Relaxed structures: UNi4Zn

In UNi4Zn, one Zn atom in 4 was replaced by Mg or Ga. All runs used one cell of 24 atoms, in which the atoms and the lattice relaxed.

Mg substituting for Zn in UNi4Zn (F-43m), 1 in 4, relaxed in r2SCAN:
{"group": "P-43m", "cell": {"a": 6.812}, "sites": [["Mg", "1b", 0.5, 0.5, 0.5], ["Ni", "4e", 0.1266, 0.1266, 0.1266], ["Ni", "12i", 0.1264, 0.3738, 0.3738], ["U", "4e", 0.2467, 0.2467, 0.7533], ["Zn", "3d", 0, 0, 0.5]]}

Mg substituting for Zn in UNi4Zn (F-43m), 1 in 4, relaxed in PBEsol:
{"group": "P-43m", "cell": {"a": 6.785}, "sites": [["Mg", "1b", 0.5, 0.5, 0.5], ["Ni", "4e", 0.1265, 0.1265, 0.1265], ["Ni", "12i", 0.1261, 0.3739, 0.3739], ["U", "4e", 0.2467, 0.2467, 0.7533], ["Zn", "3d", 0, 0, 0.5]]}

Mg substituting for Zn in UNi4Zn (F-43m), 1 in 4, relaxed in HSE06:
{"group": "P-43m", "cell": {"a": 6.795}, "sites": [["Mg", "1b", 0.5, 0.5, 0.5], ["Ni", "4e", 0.1265, 0.1265, 0.1265], ["Ni", "12i", 0.1265, 0.374, 0.374], ["U", "4e", 0.2464, 0.2464, 0.7536], ["Zn", "3d", 0, 0, 0.5]]}

Ga substituting for Zn in UNi4Zn (F-43m), 1 in 4, relaxed in r2SCAN:
{"group": "P-43m", "cell": {"a": 6.798}, "sites": [["Ga", "1b", 0.5, 0.5, 0.5], ["Ni", "4e", 0.1265, 0.1265, 0.1265], ["Ni", "12i", 0.1259, 0.3735, 0.3735], ["U", "4e", 0.2489, 0.2489, 0.7511], ["Zn", "3d", 0, 0, 0.5]]}

Ga substituting for Zn in UNi4Zn (F-43m), 1 in 4, relaxed in PBEsol:
{"group": "P-43m", "cell": {"a": 6.77}, "sites": [["Ga", "1b", 0.5, 0.5, 0.5], ["Ni", "4e", 0.1263, 0.1263, 0.1263], ["Ni", "12i", 0.1258, 0.3736, 0.3736], ["U", "4e", 0.2489, 0.2489, 0.7511], ["Zn", "3d", 0, 0, 0.5]]}

Ga substituting for Zn in UNi4Zn (F-43m), 1 in 4, relaxed in HSE06:
{"group": "P-43m", "cell": {"a": 6.781}, "sites": [["Ga", "1b", 0.5, 0.5, 0.5], ["Ni", "4e", 0.1264, 0.1264, 0.1264], ["Ni", "12i", 0.1258, 0.3737, 0.3737], ["U", "4e", 0.249, 0.249, 0.751], ["Zn", "3d", 0, 0, 0.5]]}
